Relaxed structures: CePd2Zn3

In CePd2Zn3, one Zn atom in 18 was replaced by Ni, Ga or Ag. All runs used one cell of 36 atoms, in which the atoms and the lattice relaxed.

Ni substituting for Zn in CePd2Zn3 (P6/mmm), 1 in 18, spin-polarized, relaxed in PBEsol (VASP):
{"group": "Cmmm", "cell": {"a": 9.019, "b": 15.656, "c": 8.617}, "sites": [["Ce", "4l", 0, 0.5, 0.2492], ["Ce", "8n", 0, 0.1645, 0.2439], ["Ni", "2a", 0, 0, 0], ["Pd", "8o", 0.1668, 0, 0.2502], ["Pd", "16r", 0.1665, 0.333, 0.2498], ["Zn", "2d", 0, 0, 0.5], ["Zn", "4e", 0.25, 0.25, 0], ["Zn", "4f", 0.25, 0.25, 0.5], ["Zn", "4i", 0, 0.3353, 0], ["Zn", "4j", 0, 0.3327, 0.5], ["Zn", "8p", 0.2426, 0.0827, 0], ["Zn", "8q", 0.2499, 0.4166, 0.5]]}

Ga substituting for Zn in CePd2Zn3 (P6/mmm), 1 in 18, spin-polarized, relaxed in PBEsol (VASP):
{"group": "Cmmm", "cell": {"a": 9.045, "b": 15.679, "c": 8.641}, "sites": [["Ce", "4l", 0, 0.5, 0.2483], ["Ce", "8n", 0, 0.1665, 0.2456], ["Ga", "2a", 0, 0, 0], ["Pd", "8o", 0.1673, 0, 0.2506], ["Pd", "16r", 0.1667, 0.3332, 0.2506], ["Zn", "2d", 0, 0, 0.5], ["Zn", "4e", 0.25, 0.25, 0], ["Zn", "4f", 0.25, 0.25, 0.5], ["Zn", "4i", 0, 0.3331, 0], ["Zn", "4j", 0, 0.3337, 0.5], ["Zn", "8p", 0.2483, 0.4162, 0], ["Zn", "8q", 0.2494, 0.0835, 0.5]]}

Ag substituting for Zn in CePd2Zn3 (P6/mmm), 1 in 18, spin-polarized, relaxed in PBEsol (VASP):
{"group": "Cmmm", "cell": {"a": 9.072, "b": 15.653, "c": 8.672}, "sites": [["Ag", "2a", 0, 0, 0], ["Ce", "4l", 0, 0.5, 0.2503], ["Ce", "8n", 0, 0.1655, 0.2505], ["Pd", "8o", 0.1751, 0, 0.2545], ["Pd", "16r", 0.1659, 0.3326, 0.2501], ["Zn", "2d", 0, 0, 0.5], ["Zn", "4e", 0.25, 0.25, 0], ["Zn", "4f", 0.25, 0.25, 0.5], ["Zn", "4i", 0, 0.3318, 0], ["Zn", "4j", 0, 0.3323, 0.5], ["Zn", "8p", 0.2448, 0.4172, 0], ["Zn", "8q", 0.2494, 0.4157, 0.5]]}
